Relaxed structures: Ba4SrZr5O15

Biaxial strain was applied to Ba4SrZr5O15 in the (001) plane. Positive strain is tensile. The atoms and the rest of the lattice relaxed, so that the only stress is the imposed one.

Ba4SrZr5O15 (Cmmm), +0.75% biaxial strain in the (001) plane, relaxed in PBE:
{"group": "Cmmm", "cell": {"a": 6.009, "b": 30.027, "c": 4.2}, "sites": [["Ba", "4j", 0, 0.0995, 0.5], ["Ba", "4j", 0, 0.3001, 0.5], ["O", "2d", 0, 0, 0.5], ["O", "4e", 0.25, 0.25, 0], ["O", "4j", 0, 0.1999, 0.5], ["O", "4j", 0, 0.4021, 0.5], ["O", "8p", 0.2477, 0.4508, 0], ["O", "8p", 0.2499, 0.3504, 0], ["Sr", "2c", 0, 0.5, 0.5], ["Zr", "2a", 0, 0, 0], ["Zr", "4i", 0, 0.1997, 0], ["Zr", "4i", 0, 0.401, 0]]}

Ba4SrZr5O15 (Cmmm), +1.5% biaxial strain in the (001) plane, relaxed in PBE:
{"group": "Cmmm", "cell": {"a": 6.054, "b": 30.25, "c": 4.184}, "sites": [["Ba", "4j", 0, 0.0995, 0.5], ["Ba", "4j", 0, 0.3001, 0.5], ["O", "2d", 0, 0, 0.5], ["O", "4e", 0.25, 0.25, 0], ["O", "4j", 0, 0.1998, 0.5], ["O", "4j", 0, 0.4021, 0.5], ["O", "8p", 0.2476, 0.4509, 0], ["O", "8p", 0.25, 0.3505, 0], ["Sr", "2c", 0, 0.5, 0.5], ["Zr", "2a", 0, 0, 0], ["Zr", "4i", 0, 0.1997, 0], ["Zr", "4i", 0, 0.401, 0]]}

Ba4SrZr5O15 (Cmmm), +2.25% biaxial strain in the (001) plane, relaxed in PBE:
{"group": "Cmmm", "cell": {"a": 6.099, "b": 30.474, "c": 4.17}, "sites": [["Ba", "4j", 0, 0.0996, 0.5], ["Ba", "4j", 0, 0.3002, 0.5], ["O", "2d", 0, 0, 0.5], ["O", "4e", 0.25, 0.25, 0], ["O", "4j", 0, 0.1998, 0.5], ["O", "4j", 0, 0.402, 0.5], ["O", "8p", 0.2475, 0.4509, 0], ["O", "8p", 0.2499, 0.1495, 0], ["Sr", "2c", 0, 0.5, 0.5], ["Zr", "2a", 0, 0, 0], ["Zr", "4i", 0, 0.1997, 0], ["Zr", "4i", 0, 0.4011, 0]]}

Ba4SrZr5O15 (Cmmm), +2.25% biaxial strain in the (001) plane, other dimensions held, relaxed in PBE:
{"group": "Cmmm", "cell": {"a": 6.099, "b": 30.474, "c": 4.216}, "sites": [["Ba", "4j", 0, 0.0996, 0.5], ["Ba", "4j", 0, 0.3001, 0.5], ["O", "2d", 0, 0, 0.5], ["O", "4e", 0.25, 0.25, 0], ["O", "4j", 0, 0.1998, 0.5], ["O", "4j", 0, 0.402, 0.5], ["O", "8p", 0.2477, 0.4508, 0], ["O", "8p", 0.2499, 0.1495, 0], ["Sr", "2c", 0, 0.5, 0.5], ["Zr", "2a", 0, 0, 0], ["Zr", "4i", 0, 0.1997, 0], ["Zr", "4i", 0, 0.4011, 0]]}
